Relaxed structures: Na2In3Br5

In Na2In3Br5, a fraction x of the Br atoms was replaced by Cl. Every composition used one cell of 10 atoms with 5 of these sites, and the atoms and the lattice relaxed.

Na2In3Br5 (C2/m), relaxed in r2SCAN+SOC (our DFT code):
{"group": "C2/m", "cell": {"a": 14.6, "b": 4.441, "c": 11.499, "beta": 120.52}, "sites": [["Br", "2c", 0, 0, 0.5], ["Br", "4i", 0.0823, 0.5, 0.8621], ["Br", "4i", 0.1966, 0, 0.329], ["In", "2a", 0, 0, 0], ["In", "4i", 0.2055, 0, 0.7921], ["Na", "4i", 0.1035, 0.5, 0.4115]]}

Na2In3Br5 (C2/m), relaxed in BLYP (SIESTA):
{"group": "C2/m", "cell": {"a": 15.307, "b": 4.641, "c": 11.54, "beta": 119.91}, "sites": [["Br", "2c", 0, 0, 0.5], ["Br", "4i", 0.0844, 0.5, 0.8697], ["Br", "4i", 0.1983, 0, 0.3265], ["In", "2a", 0, 0, 0], ["In", "4i", 0.2003, 0, 0.7898], ["Na", "4i", 0.1039, 0.5, 0.4065]]}

Na2In3Br4Cl (C2/m), relaxed in PBEsol (our DFT code):
{"group": "C2/m", "cell": {"a": 14.37, "b": 4.34, "c": 11.235, "beta": 120.91}, "sites": [["Br", "4i", 0.0905, 0.5, 0.8719], ["Br", "4i", 0.1921, 0, 0.3278], ["Cl", "2c", 0, 0, 0.5], ["In", "2a", 0, 0, 0], ["In", "4i", 0.2067, 0, 0.7886], ["Na", "4i", 0.0955, 0.5, 0.4149]]}

Na2In3Br4Cl (C2/m), relaxed in BLYP (SIESTA):
{"group": "C2/m", "cell": {"a": 15.172, "b": 4.618, "c": 11.48, "beta": 120.18}, "sites": [["Br", "4i", 0.0852, 0.5, 0.8692], ["Br", "4i", 0.1975, 0, 0.3285], ["Cl", "2c", 0, 0, 0.5], ["In", "2a", 0, 0, 0], ["In", "4i", 0.197, 0, 0.7822], ["Na", "4i", 0.1005, 0.5, 0.4097]]}

Na2In3Br2Cl3 (Cm), relaxed in PBEsol (our DFT code):
{"group": "Cm", "cell": {"a": 14.179, "b": 4.281, "c": 10.871, "beta": 119.83}, "sites": [["Br", "2a", 0.301, 0.5, 0.6835], ["Br", "2a", 0.4994, 0.5, 0.4947], ["Cl", "2a", 0.0702, 0.5, 0.8564], ["Cl", "2a", 0.205, 0, 0.3322], ["Cl", "2a", 0.4207, 0, 0.1381], ["In", "2a", 0.0062, 0, 0.0051], ["In", "2a", 0.1989, 0, 0.8039], ["In", "2a", 0.2958, 0.5, 0.1999], ["Na", "2a", 0.1076, 0.5, 0.3987], ["Na", "2a", 0.3952, 0, 0.5876]]}

Na2In3Br2Cl3 (Cm), relaxed in r2SCAN+SOC (our DFT code):
{"group": "Cm", "cell": {"a": 14.31, "b": 4.314, "c": 11.028, "beta": 119.31}, "sites": [["Br", "2a", 0.2982, 0.5, 0.6802], ["Br", "2a", 0.4987, 0.5, 0.4953], ["Cl", "2a", 0.0628, 0.5, 0.8456], ["Cl", "2a", 0.2062, 0, 0.335], ["Cl", "2a", 0.4284, 0, 0.1491], ["In", "2a", 0.0062, 0, 0.0029], ["In", "2a", 0.1965, 0, 0.803], ["In", "2a", 0.3007, 0.5, 0.203], ["Na", "2a", 0.1108, 0.5, 0.4017], ["Na", "2a", 0.3916, 0, 0.5843]]}

Na2In3Br2Cl3 (Cm), relaxed in BLYP (SIESTA):
{"group": "Cm", "cell": {"a": 14.91, "b": 4.504, "c": 11.205, "beta": 119.63}, "sites": [["Br", "2a", 0.0005, 0, 0.502], ["Br", "2a", 0.2005, 0, 0.3226], ["Cl", "2a", 0.0796, 0.5, 0.8634], ["Cl", "2a", 0.2966, 0.5, 0.6705], ["Cl", "2a", 0.4246, 0, 0.1355], ["In", "2a", 0.1994, 0, 0.7939], ["In", "2a", 0.3042, 0.5, 0.2014], ["In", "2a", 0.4981, 0.5, 0.9968], ["Na", "2a", 0.1043, 0.5, 0.4074], ["Na", "2a", 0.3923, 0, 0.6065]]}

Na2In3BrCl4 (C2/m), relaxed in PBEsol (our DFT code) (doubtful: two programs disagree under PBEsol):
{"group": "C2/m", "cell": {"a": 13.835, "b": 4.208, "c": 11.002, "beta": 120.53}, "sites": [["Br", "2c", 0, 0, 0.5], ["Cl", "4i", 0.0787, 0.5, 0.8584], ["Cl", "4i", 0.1996, 0, 0.3291], ["In", "2a", 0, 0, 0], ["In", "4i", 0.2084, 0, 0.7983], ["Na", "4i", 0.1088, 0.5, 0.4069]]}

Na2In3BrCl4 (C2/m), relaxed in BLYP (SIESTA):
{"group": "C2/m", "cell": {"a": 14.725, "b": 4.451, "c": 11.142, "beta": 119.68}, "sites": [["Br", "2c", 0, 0, 0.5], ["Cl", "4i", 0.0782, 0.5, 0.8629], ["Cl", "4i", 0.2011, 0, 0.3289], ["In", "2a", 0, 0, 0], ["In", "4i", 0.2005, 0, 0.794], ["Na", "4i", 0.1104, 0.5, 0.4026]]}

Na2In3Cl5 (C2/m), relaxed in PBEsol (our DFT code) (doubtful: two programs disagree under PBEsol):
{"group": "C2/m", "cell": {"a": 13.599, "b": 4.154, "c": 11.031, "beta": 121.1}, "sites": [["Cl", "2c", 0, 0, 0.5], ["Cl", "4i", 0.0839, 0.5, 0.8603], ["Cl", "4i", 0.1954, 0, 0.3321], ["In", "2a", 0, 0, 0], ["In", "4i", 0.2114, 0, 0.7934], ["Na", "4i", 0.1017, 0.5, 0.412]]}

Na2In3Cl5 (C2/m), relaxed in r2SCAN+SOC (our DFT code):
{"group": "C2/m", "cell": {"a": 13.704, "b": 4.194, "c": 11.162, "beta": 120.43}, "sites": [["Cl", "2c", 0, 0, 0.5], ["Cl", "4i", 0.0767, 0.5, 0.8502], ["Cl", "4i", 0.1984, 0, 0.3359], ["In", "2a", 0, 0, 0], ["In", "4i", 0.2081, 0, 0.7906], ["Na", "4i", 0.1045, 0.5, 0.414]]}

Na2In3Cl5 (C2/m), relaxed in BLYP (SIESTA):
{"group": "C2/m", "cell": {"a": 14.572, "b": 4.432, "c": 11.076, "beta": 119.89}, "sites": [["Cl", "2c", 0, 0, 0.5], ["Cl", "4i", 0.079, 0.5, 0.8619], ["Cl", "4i", 0.2, 0, 0.331], ["In", "2a", 0, 0, 0], ["In", "4i", 0.1977, 0, 0.7865], ["Na", "4i", 0.1069, 0.5, 0.4063]]}
